Relaxed structures: Tl3AsS3

In Tl3AsS3, a fraction x of the S atoms was replaced by Se. Every composition used one cell of 7 atoms with 3 of these sites, and the atoms and the lattice relaxed.

Tl3AsS3 (R3m), relaxed in PBE (our DFT code):
{"group": "R3m", "cell": {"a": 9.859, "c": 7.294}, "sites": [["As", "3a", 0, 0, 0.4349], ["S", "9b", 0.092, 0.546, 0.9667], ["Tl", "9b", 0.0687, 0.5343, 0.5467]]}

Tl3AsS3 (R3m), relaxed in WC (GPAW):
{"group": "R3m", "cell": {"a": 9.411, "c": 6.974}, "sites": [["As", "3a", 0, 0, 0.4479], ["S", "9b", 0.0831, 0.5416, 0.9698], ["Tl", "9b", 0.0779, 0.539, 0.5393]]}

Tl3AsSeS2 (Cm), relaxed in PBE (our DFT code):
{"group": "Cm", "cell": {"a": 7.291, "b": 10.549, "c": 6.153, "beta": 117.08}, "sites": [["As", "2a", 0.4385, 0, 0.4562], ["S", "4b", 0.2286, 0.1683, 0.4083], ["Se", "2a", 0.4793, 0, 0.0825], ["Tl", "2a", 0.017, 0, 0.6229], ["Tl", "4b", 0.2915, 0.2926, 0.9984]]}

Tl3AsSeS2 (Cm), relaxed in WC (GPAW):
{"group": "Cm", "cell": {"a": 6.974, "b": 10.133, "c": 5.879, "beta": 117.67}, "sites": [["As", "2a", 0.4487, 0, 0.4801], ["S", "4b", 0.2254, 0.1736, 0.4128], ["Se", "2a", 0.0091, 0.5, 0.1006], ["Tl", "2a", 0.4967, 0.5, 0.6174], ["Tl", "4b", 0.2849, 0.2875, 0.9757]]}

Tl3AsSe2S (Cm), relaxed in PBE (our DFT code):
{"group": "Cm", "cell": {"a": 7.862, "b": 10.07, "c": 6.369, "beta": 120.2}, "sites": [["As", "2a", 0.0533, 0.5, 0.5575], ["S", "2a", 0.1112, 0.5, 0.9439], ["Se", "4b", 0.2418, 0.309, 0.5531], ["Tl", "2a", 0.005, 0, 0.4206], ["Tl", "4b", 0.1859, 0.2052, 0.9984]]}

Tl3AsSe3 (R3m), relaxed in WC (GPAW):
{"group": "R3m", "cell": {"a": 9.736, "c": 7.07}, "sites": [["As", "3a", 0, 0, 0.4591], ["Se", "9b", 0.0768, 0.5384, 0.9726], ["Tl", "9b", 0.0785, 0.5392, 0.5327]]}
